Computed properties of Ca3SnPb2Se6 (C2/m)

This crystal was derived from SrPbSe2 (P4/mmm) by replacing Sr by Ca, then replacing 33.3% of the Pb by Sn in an ordered pattern.

Our DFT code relaxed the cell in r2SCAN, with our DFT code's soft PAW datasets, plane waves to 500 eV, Gaussian smearing of 0.02 eV. That geometry also served for the hybrid HSE06 (VASP). A copy was also relaxed with PBEsol (our DFT code).

Computing times, on virtual CPUs of a shared AMD EPYC server
Method | k-points | One run
r2SCAN (our DFT code) | 5×5×3 | 2.5 min on 1 CPU
r2SCAN (VASP) | 5×5×3 | not given
PBEsol (our DFT code) | 5×5×3 | 96 s on 1 CPU
MS-PBEl (VASP) | 5×5×3 | not given
r2SCAN+SOC (our DFT code) | 5×5×3 | 92 s on 4 CPUs
PBEsol0 (VASP) | 3×3×2 | not given
HSE06 (VASP) | 3×3×2 | not given
One run is the wall time to compute the 12-atom cell from scratch, at fixed geometry with those k-points, plus any analysis of its bands, orbitals and charges, which differs between methods.

Spin-orbit coupling is left out of the properties listed below, though the crystal holds Pb.

Property | Method and value
Band gap (eV) | r2SCAN gives 0.53, HSE06 gives 0.63, PBEsol gives 0.16
Formation energy (eV/atom) | r2SCAN gives −1.448, PBEsol gives −1.271
Volume per atom (Å³) | r2SCAN gives 27.59, PBEsol gives 26.67
Bulk modulus (GPa) | PBEsol gives 53
Harmonic-mean electron mass (m_e) | r2SCAN gives 0.128
Harmonic-mean hole mass (m_e) | r2SCAN gives 0.09

In r2SCAN the gap is direct in this ordered cell; the valence edge is mainly Se p and Sn s; the conduction edge is mainly Pb p and Sn p.

At 0 K, PBEsol finds no imaginary vibration at the zone centre, though the machine-learned potential PET-MAD-S 1.6 finds it unstable, with imaginary vibration at the zone centre (down to 54i cm⁻¹).

data_Ca3SnPb2Se6
_symmetry_space_group_name_H-M 'C2/m'
_symmetry_Int_Tables_number 12
_cell_length_a 13.515
_cell_length_b 6.039
_cell_length_c 8.551
_cell_angle_alpha 90
_cell_angle_beta 108.43
_cell_angle_gamma 90
loop_
_atom_site_label
_atom_site_fract_x
_atom_site_fract_y
_atom_site_fract_z
Se1 0.3356 0 0.1719
Se2 0 0 0.5
Se3 0.6641 0 0.3355
Se4 0 0 0
Ca1 0.1663 0 0.3339
Ca2 0 0.5 0
Sn1 0 0.5 0.5
Pb1 0.832 0 0.1666